Computed properties of Sr4IrAg3 (R-3m)

This crystal was modelled from Ca4RhAg3 (R-3m) by replacing Ca by Sr, then replacing Rh by Ir.

How was it computed?
r2SCAN: meta-GGA DFT (our DFT code), gave the structure
HSE06: hybrid DFT (our DFT code), relaxed for itself
PBEsol: plane-wave DFT (our DFT code), relaxed for itself
PET-OMat-S: machine-learned potential, relaxed for itself

Computing times, on virtual CPUs of a shared AMD EPYC server
Method | k-points | One run
r2SCAN (our DFT code) | 9×9×9 | 1.9 min on 1 CPU
PBEsol (our DFT code) | 9×9×9 | 61 s on 1 CPU
r2SCAN+rVV10 (our DFT code) | 9×9×9 | 63 s on 1 CPU
r2SCAN-L (VASP) | 9×9×9 | not given
HISS (our DFT code) | 7×7×7 | 39 s on 12 CPUs
HSE06 (our DFT code) | 7×7×7 | 38 s on 12 CPUs
PET-OMat-S | n/a | under 1 s on 1 CPU
One run is the wall time to compute the 8-atom cell from scratch, at fixed geometry with those k-points, plus any analysis of its bands, orbitals and charges, which differs between methods.

HSE06 tends to make a metal's bands too wide and its moments too large, so a GGA is often nearer to measurement. The density of states is a broadened average over interpolated bands, and can be 20% or more from the value at the Fermi level itself.

Where are the atoms?
The crystal is trigonal (R-3m). Its primitive cell in extended XYZ format, in Å:
8
Lattice="-5.3861 0 0 2.693 -4.6645 0 2.693 1.5548 8.7613" pbc="T T T"
Sr 0 0 3.084
Sr 0 -3.11 5.677
Sr -2.693 -1.555 0.918
Sr 2.693 -1.555 7.844
Ir 0 0 0
Ag 2.693 -1.555 4.381
Ag 0 0 6.46
Ag 0 -3.11 2.301

What does the calculation predict?
Property | r2SCAN | HSE06 | PBEsol | PET-OMat-S
Formation energy (eV/atom) | −0.195 | −0.156 | −0.155 | −0.228
Volume per atom (Å³) | 27.51 | 28.51 | 26.34 | 28.31
Bulk modulus (GPa) | 38 | 33 | 40 | 36
Density of states at E_F (states/eV per atom) | 0.52 | 0.45 | 0.52 | n/a
Shear modulus (GPa) | 17 | 16 | 18 | 17
Debye temperature from elasticity (K) | 177 | 172 | 183 | 178
Highest phonon at Γ (cm⁻¹) | n/a | 134 | 137 | 132

It has no band gap in r2SCAN. It has none in HISS or HSE06 either.

What is known of its stability?
At 0 K, PBEsol finds no imaginary vibration at the zone centre.